Crystal record: Ta4AsP7 (P1)

Ta4AsP7 was built from NbP2 (C2/m) by replacing Nb by Ta, then replacing 12.5% of the P by As in an ordered pattern.

The geometry is from r2SCAN (our DFT code, 500 eV cutoff). Values from the hybrid HSE06 (our DFT code), PBEsol (our DFT code) and the machine-learned potential MACE-MPA-0 follow a separate relaxation.

Computing times, on virtual CPUs of a shared AMD EPYC server
Method | k-points | One run
r2SCAN (our DFT code) | 7×5×5 | 2.9 min on 1 CPU
PBEsol (our DFT code) | 7×5×5 | 2.2 min on 1 CPU
HSE06 (our DFT code) | 7×5×5 | 1.9 min on 6 CPUs
HISS (our DFT code) | 7×5×5 | 2.1 min on 6 CPUs
MACE-MPA-0 | n/a | under 1 s on 1 CPU
One run is the wall time to compute the 12-atom cell from scratch, at fixed geometry with those k-points, plus any analysis of its bands, orbitals and charges, which differs between methods.

The formation energy's elemental references include orthorhombic P.

The crystal is triclinic (P1). Its primitive cell in extended XYZ format, in Å:
12
Lattice="-4.4554 1.6511 -0.0035 -0.0003 6.6038 0.0008 -0.7693 -1.6517 -6.611" pbc="T T T"
As -1.548 4.96 -3.148
P -1.515 1.649 -3.132
P -3.698 1.653 -3.48
P -3.806 4.946 -3.488
P -1.974 -0.003 -5.943
P -1.983 3.303 -5.954
P -3.222 6.6 -0.665
P -3.211 3.306 -0.657
Ta -4.515 6.606 -5.318
Ta -4.534 3.297 -5.293
Ta -0.667 0.016 -1.307
Ta -0.676 3.286 -1.298

Property | r2SCAN | HSE06 | PBEsol | MACE-MPA-0
Formation energy (eV/atom) | −0.720 | −0.787 | −0.744 | −0.590
Volume per atom (Å³) | 16.21 | 16.00 | 15.83 | 16.25
Bulk modulus (GPa) | n/a | n/a | n/a | 154

It has no band gap in r2SCAN. It has none in HSE06 or HISS either. GAM in the program VASP disagrees on the formation energy, giving −0.328 eV/atom.

At 0 K, r2SCAN finds no imaginary vibration at the zone centre. Its r2SCAN energy of mixing from TaP2 and TaAs2 in the C2/m structure is +7 meV/atom.